Relaxed structures: CoRh

Films of CoRh with (110) faces were cut to different thicknesses. Each has the bulk's composition, and bare surfaces. Indices refer to the conventional cell of the ordered crystal (P4/mmm). On the cubic axes of the simpler crystal in which Rh and Co aren't told apart, (110) is of the type {100}. The in-plane lattice was held at the bulk's, and all atoms relaxed.

CoRh (P4/mmm), spin-polarized, relaxed in PBE (VASP):
{"group": "P4/mmm", "cell": {"a": 2.659, "c": 10.677}, "sites": [["Co", "1b", 0, 0, 0.5], ["Co", "2h", 0.5, 0.5, 0.3513], ["Rh", "1c", 0.5, 0.5, 0], ["Rh", "2g", 0, 0, 0.1819]]}

The (110) surface of CoRh (P4/mmm), 3.8 Å film, spin-polarized, relaxed in PBE (VASP) (doubtful):
12
Lattice="10.677 0 0 0 3.7599 0 0 0 14.8796" pbc="T T F"
Rh 0.166 1.88 6.533
Co 3.559 1.88 6.548
Rh 6.952 1.88 6.533
Co 1.973 0 6.64
Co 5.145 0 6.64
Rh 8.897 0 6.576
Co 1.973 1.88 8.24
Co 5.145 1.88 8.24
Rh 0.166 0 8.347
Co 3.559 0 8.331
Rh 6.952 0 8.347
Rh 8.897 1.88 8.304

The (110) surface of CoRh (P4/mmm), 5.6 Å film, spin-polarized, relaxed in PBE (VASP):
18
Lattice="10.677 0 0 0 3.7599 0 0 0 16.7591" pbc="T T F"
Rh 8.897 0 6.536
Rh 0.16 1.88 6.515
Rh 6.958 1.88 6.515
Co 1.985 0 6.631
Co 5.133 0 6.631
Co 3.559 1.88 6.637
Rh 0.184 0 8.38
Co 3.559 0 8.38
Rh 6.934 0 8.38
Co 1.933 1.88 8.38
Co 5.185 1.88 8.38
Rh 8.897 1.88 8.38
Co 1.985 0 10.129
Co 5.133 0 10.129
Co 3.559 1.88 10.122
Rh 8.897 0 10.223
Rh 0.16 1.88 10.244
Rh 6.958 1.88 10.244

The (110) surface of CoRh (P4/mmm), 7.5 Å film, spin-polarized, relaxed in PBE (VASP):
24
Lattice="10.677 0 0 0 3.7599 0 0 0 18.6387" pbc="T T F"
Rh 8.897 0 6.487
Rh 0.209 1.88 6.497
Rh 6.909 1.88 6.497
Co 2.012 0 6.681
Co 5.106 0 6.681
Co 3.559 1.88 6.69
Rh 0.12 0 8.338
Rh 6.998 0 8.338
Rh 8.897 1.88 8.331
Co 1.906 1.88 8.385
Co 5.212 1.88 8.385
Co 3.559 0 8.457
Co 3.559 1.88 10.182
Co 1.906 0 10.253
Co 5.212 0 10.253
Rh 8.897 0 10.308
Rh 0.12 1.88 10.301
Rh 6.998 1.88 10.301
Co 3.559 0 11.949
Co 2.012 1.88 11.958
Co 5.106 1.88 11.958
Rh 0.209 0 12.142
Rh 6.909 0 12.142
Rh 8.897 1.88 12.152
